Relaxed structures: In3GaAs3P

Biaxial strain was applied to In3GaAs3P in the (001) plane. Positive strain is tensile. Indices refer to the conventional cell of the ordered crystal (P4/mmm). The atoms and the rest of the lattice relaxed, so that the only stress is the imposed one.

In3GaAs3P (P4/mmm), -2.4% biaxial strain in the (001) plane, relaxed in r2SCAN (VASP):
{"group": "P4/mmm", "cell": {"a": 3.842, "c": 11.264}, "sites": [["As", "1c", 0.5, 0.5, 0], ["As", "2g", 0, 0, 0.239], ["Ga", "1a", 0, 0, 0], ["In", "1b", 0, 0, 0.5], ["In", "2h", 0.5, 0.5, 0.2547], ["P", "1d", 0.5, 0.5, 0.5]]}

In3GaAs3P (P4/mmm), -2.4% biaxial strain in the (001) plane, relaxed in PBEsol (VASP):
{"group": "P4/mmm", "cell": {"a": 3.818, "c": 11.182}, "sites": [["As", "1c", 0.5, 0.5, 0], ["As", "2g", 0, 0, 0.2383], ["Ga", "1a", 0, 0, 0], ["In", "1b", 0, 0, 0.5], ["In", "2h", 0.5, 0.5, 0.2561], ["P", "1d", 0.5, 0.5, 0.5]]}

In3GaAs3P (P4/mmm), -1.2% biaxial strain in the (001) plane, relaxed in r2SCAN (VASP):
{"group": "P4/mmm", "cell": {"a": 3.889, "c": 11.17}, "sites": [["As", "1c", 0.5, 0.5, 0], ["As", "2g", 0, 0, 0.2392], ["Ga", "1a", 0, 0, 0], ["In", "1b", 0, 0, 0.5], ["In", "2h", 0.5, 0.5, 0.2541], ["P", "1d", 0.5, 0.5, 0.5]]}

In3GaAs3P (P4/mmm), -1.2% biaxial strain in the (001) plane, relaxed in PBEsol (VASP):
{"group": "P4/mmm", "cell": {"a": 3.865, "c": 11.104}, "sites": [["As", "1c", 0.5, 0.5, 0], ["As", "2g", 0, 0, 0.2386], ["Ga", "1a", 0, 0, 0], ["In", "1b", 0, 0, 0.5], ["In", "2h", 0.5, 0.5, 0.2554], ["P", "1d", 0.5, 0.5, 0.5]]}

In3GaAs3P (P4/mmm), +1.2% biaxial strain in the (001) plane, relaxed in r2SCAN (VASP):
{"group": "P4/mmm", "cell": {"a": 3.984, "c": 11.03}, "sites": [["As", "1c", 0.5, 0.5, 0], ["As", "2g", 0, 0, 0.2386], ["Ga", "1a", 0, 0, 0], ["In", "1b", 0, 0, 0.5], ["In", "2h", 0.5, 0.5, 0.2534], ["P", "1d", 0.5, 0.5, 0.5]]}

In3GaAs3P (P4/mmm), +1.2% biaxial strain in the (001) plane, relaxed in PBEsol (VASP):
{"group": "P4/mmm", "cell": {"a": 3.958, "c": 10.988}, "sites": [["As", "1c", 0.5, 0.5, 0], ["As", "2g", 0, 0, 0.2387], ["Ga", "1a", 0, 0, 0], ["In", "1b", 0, 0, 0.5], ["In", "2h", 0.5, 0.5, 0.2546], ["P", "1d", 0.5, 0.5, 0.5]]}

In3GaAs3P (P4/mmm), +2.4% biaxial strain in the (001) plane, relaxed in r2SCAN (VASP):
{"group": "P4/mmm", "cell": {"a": 4.031, "c": 10.972}, "sites": [["As", "1c", 0.5, 0.5, 0], ["As", "2g", 0, 0, 0.2381], ["Ga", "1a", 0, 0, 0], ["In", "1b", 0, 0, 0.5], ["In", "2h", 0.5, 0.5, 0.2532], ["P", "1d", 0.5, 0.5, 0.5]]}

In3GaAs3P (P4/mmm), +2.4% biaxial strain in the (001) plane, relaxed in PBEsol (VASP):
{"group": "P4/mmm", "cell": {"a": 4.005, "c": 10.936}, "sites": [["As", "1c", 0.5, 0.5, 0], ["As", "2g", 0, 0, 0.2382], ["Ga", "1a", 0, 0, 0], ["In", "1b", 0, 0, 0.5], ["In", "2h", 0.5, 0.5, 0.2542], ["P", "1d", 0.5, 0.5, 0.5]]}

In3GaAs3P (P4/mmm), +2.4% biaxial strain in the (001) plane, other dimensions held, relaxed in r2SCAN (VASP):
{"group": "P4/mmm", "cell": {"a": 4.031, "c": 11.094}, "sites": [["As", "1c", 0.5, 0.5, 0], ["As", "2g", 0, 0, 0.238], ["Ga", "1a", 0, 0, 0], ["In", "1b", 0, 0, 0.5], ["In", "2h", 0.5, 0.5, 0.2533], ["P", "1d", 0.5, 0.5, 0.5]]}

In3GaAs3P (P4/mmm), +2.4% biaxial strain in the (001) plane, other dimensions held, relaxed in PBEsol (VASP):
{"group": "P4/mmm", "cell": {"a": 4.005, "c": 11.042}, "sites": [["As", "1c", 0.5, 0.5, 0], ["As", "2g", 0, 0, 0.2383], ["Ga", "1a", 0, 0, 0], ["In", "1b", 0, 0, 0.5], ["In", "2h", 0.5, 0.5, 0.2544], ["P", "1d", 0.5, 0.5, 0.5]]}
